Relaxed structures: HfTiS4

In HfTiS4, every S atom was replaced by Se or Te. Each began in the structure of HfTiS4, and the atoms and the lattice relaxed within its symmetry.

HfTiS4 (Pmn21), relaxed in r2SCAN (VASP) (doubtful: the result may have an error that comes from the set-up or the analysis):
{"group": "Pmn2_1", "cell": {"a": 4.929, "b": 5.006, "c": 10.768}, "sites": [["Hf", "2a", 0, 0.7486, 0.6214], ["S", "2a", 0, 0.2388, 0.097], ["S", "2a", 0, 0.2528, 0.656], ["S", "2a", 0, 0.7515, 0.3932], ["S", "2a", 0, 0.7567, 0.8587], ["Ti", "2a", 0, 0.3119, 0.8737]]}

HfTiS4 (Pmn21), relaxed in PBEsol (VASP) (doubtful: the result may have an error that comes from the set-up or the analysis):
{"group": "Pmn2_1", "cell": {"a": 4.903, "b": 4.957, "c": 10.414}, "sites": [["Hf", "2a", 0, 0.7511, 0.6213], ["S", "2a", 0, 0.2298, 0.1035], ["S", "2a", 0, 0.2543, 0.6498], ["S", "2a", 0, 0.7478, 0.3859], ["S", "2a", 0, 0.7582, 0.865], ["Ti", "2a", 0, 0.3064, 0.8746]]}

HfTiSe4 (Pmn21), relaxed in r2SCAN (VASP) (doubtful: the result may have an error that comes from the set-up or the analysis):
{"group": "Pmn2_1", "cell": {"a": 5.185, "b": 5.275, "c": 11.105}, "sites": [["Hf", "2a", 0, 0.7415, 0.6205], ["Se", "2a", 0, 0.2392, 0.1023], ["Se", "2a", 0, 0.2493, 0.6518], ["Se", "2a", 0, 0.7588, 0.8622], ["Se", "2a", 0, 0.7592, 0.3891], ["Ti", "2a", 0, 0.314, 0.874]]}

HfTiTe4 (started in Imm2), relaxed in PBEsol (VASP) (doubtful: the result may have an error that comes from the set-up or the analysis):
{"group": "I-4m2", "cell": {"a": 5.562, "c": 10.82}, "sites": [["Hf", "2b", 0, 0, 0.5], ["Te", "4e", 0, 0, 0.2386], ["Te", "4f", 0, 0.5, 0.0052], ["Ti", "2d", 0, 0.5, 0.75]]}

HfTiSe4 (Pmn21), held on the lattice of HfTiS4, relaxed in r2SCAN (VASP) (doubtful: the result may have an error that comes from the set-up or the analysis):
{"group": "Pmn2_1", "cell": {"a": 4.929, "b": 5.006, "c": 10.767}, "sites": [["Hf", "2a", 0, 0.7334, 0.6233], ["Se", "2a", 0, 0.22, 0.111], ["Se", "2a", 0, 0.2423, 0.6409], ["Se", "2a", 0, 0.7512, 0.8691], ["Se", "2a", 0, 0.7599, 0.3795], ["Ti", "2a", 0, 0.27, 0.8763]]}

HfTiSe4 (Pmn21), held on the lattice of HfTiS4, relaxed in PBEsol (VASP) (doubtful: the result may have an error that comes from the set-up or the analysis):
{"group": "Pmn2_1", "cell": {"a": 4.903, "b": 4.957, "c": 10.41}, "sites": [["Hf", "2a", 0, 0.7257, 0.6214], ["Se", "2a", 0, 0.2077, 0.1213], ["Se", "2a", 0, 0.2357, 0.6329], ["Se", "2a", 0, 0.747, 0.8761], ["Se", "2a", 0, 0.7614, 0.37], ["Ti", "2a", 0, 0.2597, 0.8783]]}
